Relaxed structures: CaRhN

In CaRhN, every N atom was replaced by C, O, P or As. Each began in the structure of CaRhN, and the atoms and the lattice relaxed within its symmetry.

CaRhN (P42/mmc), relaxed in r2SCAN (VASP):
{"group": "P4_2/mmc", "cell": {"a": 3.733, "c": 7.0}, "sites": [["Ca", "2e", 0, 0, 0.25], ["N", "2c", 0, 0.5, 0], ["Rh", "2b", 0.5, 0.5, 0]]}

CaRhN (P42/mmc), relaxed in PBEsol (VASP):
{"group": "P4_2/mmc", "cell": {"a": 3.721, "c": 6.819}, "sites": [["Ca", "2e", 0, 0, 0.25], ["N", "2c", 0, 0.5, 0], ["Rh", "2b", 0.5, 0.5, 0]]}

CaRhN (P42/mmc), relaxed in TPSS (VASP):
{"group": "P4_2/mmc", "cell": {"a": 3.775, "c": 6.844}, "sites": [["Ca", "2e", 0, 0, 0.25], ["N", "2c", 0, 0.5, 0], ["Rh", "2b", 0.5, 0.5, 0]]}

CaRhN (P42/mmc), relaxed in r2SCAN-L (VASP):
{"group": "P4_2/mmc", "cell": {"a": 3.755, "c": 6.916}, "sites": [["Ca", "2e", 0, 0, 0.25], ["N", "2c", 0, 0.5, 0], ["Rh", "2b", 0.5, 0.5, 0]]}

CaRhC (P42/mmc), unstable to distortion according to a learned potential, relaxed in PBEsol (VASP):
{"group": "P4_2/mmc", "cell": {"a": 3.826, "c": 6.63}, "sites": [["C", "2c", 0, 0.5, 0], ["Ca", "2e", 0, 0, 0.25], ["Rh", "2b", 0.5, 0.5, 0]]}

CaRhO (P42/mmc), relaxed in PBEsol (VASP):
{"group": "P4_2/mmc", "cell": {"a": 3.82, "c": 6.28}, "sites": [["Ca", "2e", 0, 0, 0.25], ["O", "2c", 0, 0.5, 0], ["Rh", "2b", 0.5, 0.5, 0]]}

CaRhP (P42/mmc), unstable to distortion according to a learned potential, relaxed in PBEsol (VASP):
{"group": "P4_2/mmc", "cell": {"a": 4.326, "c": 7.086}, "sites": [["Ca", "2e", 0, 0, 0.25], ["P", "2c", 0, 0.5, 0], ["Rh", "2b", 0.5, 0.5, 0]]}

CaRhAs (P42/mmc), unstable to distortion according to a learned potential, relaxed in PBEsol (VASP):
{"group": "P4_2/mmc", "cell": {"a": 4.539, "c": 6.981}, "sites": [["As", "2c", 0, 0.5, 0], ["Ca", "2e", 0, 0, 0.25], ["Rh", "2b", 0.5, 0.5, 0]]}

CaRhAs (P42/mmc), unstable to distortion according to a learned potential, relaxed in TPSS (VASP):
{"group": "P4_2/mmc", "cell": {"a": 4.58, "c": 7.155}, "sites": [["As", "2c", 0, 0.5, 0], ["Ca", "2e", 0, 0, 0.25], ["Rh", "2b", 0.5, 0.5, 0]]}

CaRhAs (P42/mmc), unstable to distortion according to a learned potential, relaxed in r2SCAN-L (VASP):
{"group": "P4_2/mmc", "cell": {"a": 4.572, "c": 7.169}, "sites": [["As", "2c", 0, 0.5, 0], ["Ca", "2e", 0, 0, 0.25], ["Rh", "2b", 0.5, 0.5, 0]]}

CaRhO (P42/mmc), held on the lattice of CaRhN, relaxed in r2SCAN (VASP):
{"group": "P4_2/mmc", "cell": {"a": 3.733, "c": 7.001}, "sites": [["Ca", "2e", 0, 0, 0.25], ["O", "2c", 0, 0.5, 0], ["Rh", "2b", 0.5, 0.5, 0]]}

CaRhO (P42/mmc), held on the lattice of CaRhN, relaxed in PBEsol (VASP):
{"group": "P4_2/mmc", "cell": {"a": 3.721, "c": 6.818}, "sites": [["Ca", "2e", 0, 0, 0.25], ["O", "2c", 0, 0.5, 0], ["Rh", "2b", 0.5, 0.5, 0]]}
